Relaxed structures: YInN2

The Y and In atoms of YInN2 were arranged in different patterns on the sites that they share. All patterns used one cell of 16 atoms with 8 of these sites, and the atoms and the lattice relaxed.

YInN2 (Pmmn), relaxed in PBEsol (VASP):
{"group": "Pmmn", "origin": 2, "cell": {"a": 3.386, "b": 4.813, "c": 6.577}, "sites": [["In", "2a", 0.25, 0.25, 0.8705], ["N", "2b", 0.25, 0.75, 0.3832], ["N", "2b", 0.25, 0.75, 0.8887], ["Y", "2a", 0.25, 0.25, 0.3631]]}
